Relaxed structures: MgZn3O4

In MgZn3O4, every Zn atom was replaced by Co, Cu or Cd. Each began in the structure of MgZn3O4, and the atoms and the lattice relaxed within its symmetry.

MgCu3O4 (P3m1), relaxed in r2SCAN (VASP):
{"group": "P3m1", "cell": {"a": 3.181, "c": 10.385}, "sites": [["Cu", "1a", 0, 0, 0.7512], ["Cu", "1c", "2/3", "1/3", 0.0014], ["Cu", "1c", "2/3", "1/3", 0.4994], ["Mg", "1a", 0, 0, 0.2482], ["O", "1a", 0, 0, 0.4407], ["O", "1a", 0, 0, 0.9374], ["O", "1c", "2/3", "1/3", 0.1927], ["O", "1c", "2/3", "1/3", 0.6897]]}

MgCu3O4 (P3m1), relaxed in LDA (VASP):
{"group": "P3m1", "cell": {"a": 3.136, "c": 10.258}, "sites": [["Cu", "1a", 0, 0, 0.7514], ["Cu", "1c", "2/3", "1/3", 0.0013], ["Cu", "1c", "2/3", "1/3", 0.5002], ["Mg", "1a", 0, 0, 0.2489], ["O", "1a", 0, 0, 0.442], ["O", "1a", 0, 0, 0.9365], ["O", "1c", "2/3", "1/3", 0.1909], ["O", "1c", "2/3", "1/3", 0.6893]]}

MgCd3O4 (P3m1), relaxed in r2SCAN (VASP):
{"group": "P3m1", "cell": {"a": 3.513, "c": 11.482}, "sites": [["Cd", "1a", 0, 0, 0.752], ["Cd", "1c", "2/3", "1/3", 0.0142], ["Cd", "1c", "2/3", "1/3", 0.4904], ["Mg", "1a", 0, 0, 0.2509], ["O", "1a", 0, 0, 0.4201], ["O", "1a", 0, 0, 0.9438], ["O", "1c", "2/3", "1/3", 0.2072], ["O", "1c", "2/3", "1/3", 0.6821]]}
